Crystal record: BaIrRh2In4 (R-3m)

The starting structure is a calculated one from the Alexandria database (agm004806066).

Our DFT code relaxed the cell in r2SCAN, with our DFT code's soft PAW datasets, plane waves to 500 eV, Gaussian smearing of 0.1 eV. A copy was also relaxed with the hybrid HSE06 (our DFT code), PBEsol (our DFT code) and the machine-learned potential PET-OMAD-S.

Computing times, on virtual CPUs of a shared AMD EPYC server
Method | k-points | One run
r2SCAN (our DFT code) | 10×10×10 | 2.7 min on 1 CPU
r2SCAN (VASP) | 10×10×10 | not given
PBEsol (our DFT code) | 10×10×10 | 1.8 min on 1 CPU
v2-sregTM (VASP) | 10×10×10 | not given
r2SCAN+SOC (our DFT code) | 10×10×10 | 94 s on 4 CPUs
HSE06 (our DFT code) | 8×8×8 | 48 s on 16 CPUs
PET-OMAD-S | n/a | under 1 s on 1 CPU
PBEsol+DMFT (w2dynamics) | 8×8×8 | not given
One run is the wall time to compute the 8-atom cell from scratch, at fixed geometry with those k-points, plus any analysis of its bands, orbitals and charges, which differs between methods. DMFT's k-points and times are for primitive cells, which can have fewer atoms, and one run covers its bands and all the iterations of its loop.

HSE06 tends to make a metal's bands too wide and its moments too large, so a GGA is often nearer to measurement. The density of states is a broadened average over interpolated bands, and can be 20% or more from the value at the Fermi level itself.

The crystal is trigonal (R-3m). Its primitive cell in extended XYZ format, in Å:
8
Lattice="0.9697 -3.7824 -2.2544 -0.9697 3.7824 -2.2544 9.6383 3.8146 2.2544" pbc="T T T"
Rh 6.729 1.725 0
Rh 2.91 2.09 -2.254
In 4.023 1.031 0
In 5.615 2.783 -2.254
In 2.618 -0.672 -2.254
In 7.02 4.487 0
Ba 0 0 0
Ir 4.334 3.799 0

At 0 K, PBEsol finds no imaginary vibration at the zone centre.

Formation energy (eV/atom): r2SCAN gives −0.414, HSE06 gives −0.467, PBEsol gives −0.314, PET-OMAD-S gives −0.304
Volume per atom (Å³): r2SCAN gives 22.63, HSE06 gives 22.59, PBEsol gives 22.01, PET-OMAD-S gives 21.99
Bulk modulus (GPa): HSE06 gives 73, PBEsol gives 77, PET-OMAD-S gives 71
Density of states at E_F (states/eV per atom): r2SCAN gives 0.51, HSE06 gives 0.41, PBEsol gives 0.52
Shear modulus (GPa): HSE06 gives 42, PBEsol gives 42, PET-OMAD-S gives 38
Debye temperature from elasticity (K): HSE06 gives 250, PBEsol gives 249, PET-OMAD-S gives 237
Highest phonon at Γ (cm⁻¹): HSE06 gives 189, PBEsol gives 194, PET-OMAD-S gives 192

It has no band gap in r2SCAN. It has none in HSE06 either. Dynamical mean-field theory (PBEsol+DMFT in w2dynamics; U = 4.5 eV and J = 0.67 eV on Rh d) describes the paramagnet at 600 K. Such results depend on U and J. The paramagnet is a Fermi liquid. It has a mass enhancement of 1.1 and no large unscreened d moment.